Relaxed structures: Ta2CoRu5

Hydrostatic pressure was applied to Ta2CoRu5. The atoms and the lattice relaxed at each pressure.

Ta2CoRu5 (I4/mmm), relaxed in OFR2 (VASP):
{"group": "I4/mmm", "cell": {"a": 5.412, "c": 7.637}, "sites": [["Co", "2b", 0, 0, 0.5], ["Ru", "2a", 0, 0, 0], ["Ru", "8f", 0.25, 0.25, 0.25], ["Ta", "4c", 0, 0.5, 0]]}

Ta2CoRu5 (I4/mmm), relaxed in r2SCAN+SOC (our DFT code):
{"group": "I4/mmm", "cell": {"a": 5.429, "c": 7.656}, "sites": [["Co", "2b", 0, 0, 0.5], ["Ru", "2a", 0, 0, 0], ["Ru", "8f", 0.25, 0.25, 0.25], ["Ta", "4c", 0, 0.5, 0]]}

Ta2CoRu5 (I4/mmm), at 1.5 GPa, relaxed in r2SCAN (our DFT code):
{"group": "I4/mmm", "cell": {"a": 5.419, "c": 7.644}, "sites": [["Co", "2b", 0, 0, 0.5], ["Ru", "2a", 0, 0, 0], ["Ru", "8f", 0.25, 0.25, 0.25], ["Ta", "4c", 0, 0.5, 0]]}

Ta2CoRu5 (I4/mmm), at 1.5 GPa, relaxed in PBEsol (our DFT code):
{"group": "I4/mmm", "cell": {"a": 5.395, "c": 7.612}, "sites": [["Co", "2b", 0, 0, 0.5], ["Ru", "2a", 0, 0, 0], ["Ru", "8f", 0.25, 0.25, 0.25], ["Ta", "4c", 0, 0.5, 0]]}

Ta2CoRu5 (I4/mmm), at 1.5 GPa, relaxed in OFR2 (VASP):
{"group": "I4/mmm", "cell": {"a": 5.403, "c": 7.625}, "sites": [["Co", "2b", 0, 0, 0.5], ["Ru", "2a", 0, 0, 0], ["Ru", "8f", 0.25, 0.25, 0.25], ["Ta", "4c", 0, 0.5, 0]]}

Ta2CoRu5 (I4/mmm), at 1.5 GPa, relaxed in r2SCAN+SOC (our DFT code):
{"group": "I4/mmm", "cell": {"a": 5.419, "c": 7.643}, "sites": [["Co", "2b", 0, 0, 0.5], ["Ru", "2a", 0, 0, 0], ["Ru", "8f", 0.25, 0.25, 0.25], ["Ta", "4c", 0, 0.5, 0]]}

Ta2CoRu5 (I4/mmm), at 1.5 GPa, relaxed in HSE06 (our DFT code):
{"group": "I4/mmm", "cell": {"a": 5.373, "c": 7.672}, "sites": [["Co", "2b", 0, 0, 0.5], ["Ru", "2a", 0, 0, 0], ["Ru", "8f", 0.25, 0.25, 0.25], ["Ta", "4c", 0, 0.5, 0]]}

Ta2CoRu5 (I4/mmm), at 3 GPa, relaxed in r2SCAN (our DFT code):
{"group": "I4/mmm", "cell": {"a": 5.409, "c": 7.632}, "sites": [["Co", "2b", 0, 0, 0.5], ["Ru", "2a", 0, 0, 0], ["Ru", "8f", 0.25, 0.25, 0.25], ["Ta", "4c", 0, 0.5, 0]]}

Ta2CoRu5 (I4/mmm), at 3 GPa, relaxed in PBEsol (our DFT code):
{"group": "I4/mmm", "cell": {"a": 5.386, "c": 7.599}, "sites": [["Co", "2b", 0, 0, 0.5], ["Ru", "2a", 0, 0, 0], ["Ru", "8f", 0.25, 0.25, 0.25], ["Ta", "4c", 0, 0.5, 0]]}

Ta2CoRu5 (I4/mmm), at 3 GPa, relaxed in OFR2 (VASP):
{"group": "I4/mmm", "cell": {"a": 5.394, "c": 7.613}, "sites": [["Co", "2b", 0, 0, 0.5], ["Ru", "2a", 0, 0, 0], ["Ru", "8f", 0.25, 0.25, 0.25], ["Ta", "4c", 0, 0.5, 0]]}

Ta2CoRu5 (I4/mmm), at 3 GPa, relaxed in r2SCAN+SOC (our DFT code):
{"group": "I4/mmm", "cell": {"a": 5.41, "c": 7.631}, "sites": [["Co", "2b", 0, 0, 0.5], ["Ru", "2a", 0, 0, 0], ["Ru", "8f", 0.25, 0.25, 0.25], ["Ta", "4c", 0, 0.5, 0]]}

Ta2CoRu5 (I4/mmm), at 3 GPa, relaxed in HSE06 (our DFT code):
{"group": "I4/mmm", "cell": {"a": 5.364, "c": 7.66}, "sites": [["Co", "2b", 0, 0, 0.5], ["Ru", "2a", 0, 0, 0], ["Ru", "8f", 0.25, 0.25, 0.25], ["Ta", "4c", 0, 0.5, 0]]}

Ta2CoRu5 (I4/mmm), at 6 GPa, relaxed in r2SCAN (our DFT code):
{"group": "I4/mmm", "cell": {"a": 5.392, "c": 7.609}, "sites": [["Co", "2b", 0, 0, 0.5], ["Ru", "2a", 0, 0, 0], ["Ru", "8f", 0.25, 0.25, 0.25], ["Ta", "4c", 0, 0.5, 0]]}

Ta2CoRu5 (I4/mmm), at 6 GPa, relaxed in PBEsol (our DFT code):
{"group": "I4/mmm", "cell": {"a": 5.369, "c": 7.576}, "sites": [["Co", "2b", 0, 0, 0.5], ["Ru", "2a", 0, 0, 0], ["Ru", "8f", 0.25, 0.25, 0.25], ["Ta", "4c", 0, 0.5, 0]]}

Ta2CoRu5 (I4/mmm), at 6 GPa, relaxed in LDA (VASP):
{"group": "I4/mmm", "cell": {"a": 5.34, "c": 7.542}, "sites": [["Co", "2b", 0, 0, 0.5], ["Ru", "2a", 0, 0, 0], ["Ru", "8f", 0.25, 0.25, 0.25], ["Ta", "4c", 0, 0.5, 0]]}

Ta2CoRu5 (I4/mmm), at 6 GPa, relaxed in OFR2 (VASP):
{"group": "I4/mmm", "cell": {"a": 5.377, "c": 7.59}, "sites": [["Co", "2b", 0, 0, 0.5], ["Ru", "2a", 0, 0, 0], ["Ru", "8f", 0.25, 0.25, 0.25], ["Ta", "4c", 0, 0.5, 0]]}

Ta2CoRu5 (I4/mmm), at 6 GPa, relaxed in r2SCAN+SOC (our DFT code):
{"group": "I4/mmm", "cell": {"a": 5.392, "c": 7.608}, "sites": [["Co", "2b", 0, 0, 0.5], ["Ru", "2a", 0, 0, 0], ["Ru", "8f", 0.25, 0.25, 0.25], ["Ta", "4c", 0, 0.5, 0]]}

Ta2CoRu5 (I4/mmm), at 6 GPa, relaxed in HSE06 (our DFT code):
{"group": "I4/mmm", "cell": {"a": 5.347, "c": 7.639}, "sites": [["Co", "2b", 0, 0, 0.5], ["Ru", "2a", 0, 0, 0], ["Ru", "8f", 0.25, 0.25, 0.25], ["Ta", "4c", 0, 0.5, 0]]}
